Relaxed structures: KOsOCl4

A uniaxial stress strained KOsOCl4 along [010]. Positive strain is tensile. Indices refer to the conventional cell of the ordered crystal (C2/m). The atoms and the rest of the lattice relaxed, so that the only stress is the imposed one.

KOsOCl4 (C2/m), spin-polarized, relaxed in rev-vdW-DF2 (VASP):
{"group": "C2/m", "cell": {"a": 12.064, "b": 3.726, "c": 7.237, "beta": 108.3}, "sites": [["Cl", "4i", 0.1421, 0.5, 0.3399], ["Cl", "4i", 0.1481, 0.5, 0.8061], ["K", "2a", 0, 0, 0], ["O", "2c", 0, 0, 0.5], ["Os", "2d", 0, 0.5, 0.5]]}

KOsOCl4 (C2/m), -1.6% uniaxial strain along [010], spin-polarized, relaxed in r2SCAN+D3(BJ) (VASP):
{"group": "C2/m", "cell": {"a": 12.182, "b": 3.647, "c": 7.268, "beta": 108.35}, "sites": [["Cl", "4i", 0.1397, 0.5, 0.3405], ["Cl", "4i", 0.1464, 0.5, 0.8033], ["K", "2a", 0, 0, 0], ["O", "2c", 0, 0, 0.5], ["Os", "2d", 0, 0.5, 0.5]]}

KOsOCl4 (C2/m), -1.6% uniaxial strain along [010], spin-polarized, relaxed in rev-vdW-DF2 (VASP):
{"group": "C2/m", "cell": {"a": 12.106, "b": 3.666, "c": 7.284, "beta": 108.33}, "sites": [["Cl", "4i", 0.1417, 0.5, 0.3405], ["Cl", "4i", 0.1479, 0.5, 0.8048], ["K", "2a", 0, 0, 0], ["O", "2c", 0, 0, 0.5], ["Os", "2d", 0, 0.5, 0.5]]}

KOsOCl4 (C2/m), -0.8% uniaxial strain along [010], spin-polarized, relaxed in r2SCAN+D3(BJ) (VASP):
{"group": "C2/m", "cell": {"a": 12.158, "b": 3.676, "c": 7.247, "beta": 108.35}, "sites": [["Cl", "4i", 0.1399, 0.5, 0.3402], ["Cl", "4i", 0.1466, 0.5, 0.8039], ["K", "2a", 0, 0, 0], ["O", "2c", 0, 0, 0.5], ["Os", "2d", 0, 0.5, 0.5]]}

KOsOCl4 (C2/m), -0.8% uniaxial strain along [010], spin-polarized, relaxed in rev-vdW-DF2 (VASP):
{"group": "C2/m", "cell": {"a": 12.086, "b": 3.696, "c": 7.26, "beta": 108.31}, "sites": [["Cl", "4i", 0.1419, 0.5, 0.3402], ["Cl", "4i", 0.1479, 0.5, 0.8054], ["K", "2a", 0, 0, 0], ["O", "2c", 0, 0, 0.5], ["Os", "2d", 0, 0.5, 0.5]]}

KOsOCl4 (C2/m), +0.8% uniaxial strain along [010], spin-polarized, relaxed in r2SCAN+D3(BJ) (VASP):
{"group": "C2/m", "cell": {"a": 12.106, "b": 3.736, "c": 7.202, "beta": 108.31}, "sites": [["Cl", "4i", 0.1405, 0.5, 0.3396], ["Cl", "4i", 0.1469, 0.5, 0.8053], ["K", "2a", 0, 0, 0], ["O", "2c", 0, 0, 0.5], ["Os", "2d", 0, 0.5, 0.5]]}

KOsOCl4 (C2/m), +0.8% uniaxial strain along [010], spin-polarized, relaxed in rev-vdW-DF2 (VASP):
{"group": "C2/m", "cell": {"a": 12.039, "b": 3.756, "c": 7.214, "beta": 108.28}, "sites": [["Cl", "4i", 0.1424, 0.5, 0.3396], ["Cl", "4i", 0.1482, 0.5, 0.8068], ["K", "2a", 0, 0, 0], ["O", "2c", 0, 0, 0.5], ["Os", "2d", 0, 0.5, 0.5]]}

KOsOCl4 (C2/m), +1.6% uniaxial strain along [010], spin-polarized, relaxed in r2SCAN+D3(BJ) (VASP):
{"group": "C2/m", "cell": {"a": 12.08, "b": 3.765, "c": 7.177, "beta": 108.25}, "sites": [["Cl", "4i", 0.1408, 0.5, 0.3393], ["Cl", "4i", 0.147, 0.5, 0.8059], ["K", "2a", 0, 0, 0], ["O", "2c", 0, 0, 0.5], ["Os", "2d", 0, 0.5, 0.5]]}

KOsOCl4 (C2/m), +1.6% uniaxial strain along [010], spin-polarized, relaxed in rev-vdW-DF2 (VASP):
{"group": "C2/m", "cell": {"a": 12.012, "b": 3.785, "c": 7.192, "beta": 108.27}, "sites": [["Cl", "4i", 0.1427, 0.5, 0.3393], ["Cl", "4i", 0.1484, 0.5, 0.8075], ["K", "2a", 0, 0, 0], ["O", "2c", 0, 0, 0.5], ["Os", "2d", 0, 0.5, 0.5]]}

KOsOCl4 (C2/m), +1.6% uniaxial strain along [010], other dimensions held, spin-polarized, relaxed in r2SCAN+D3(BJ) (VASP):
{"group": "C2/m", "cell": {"a": 12.132, "b": 3.765, "c": 7.225, "beta": 108.34}, "sites": [["Cl", "4i", 0.14, 0.5, 0.34], ["Cl", "4i", 0.1464, 0.5, 0.8045], ["K", "2a", 0, 0, 0], ["O", "2c", 0, 0, 0.5], ["Os", "2d", 0, 0.5, 0.5]]}

KOsOCl4 (C2/m), +1.6% uniaxial strain along [010], other dimensions held, spin-polarized, relaxed in rev-vdW-DF2 (VASP):
{"group": "C2/m", "cell": {"a": 12.064, "b": 3.785, "c": 7.237, "beta": 108.29}, "sites": [["Cl", "4i", 0.1419, 0.5, 0.3399], ["Cl", "4i", 0.1477, 0.5, 0.806], ["K", "2a", 0, 0, 0], ["O", "2c", 0, 0, 0.5], ["Os", "2d", 0, 0.5, 0.5]]}
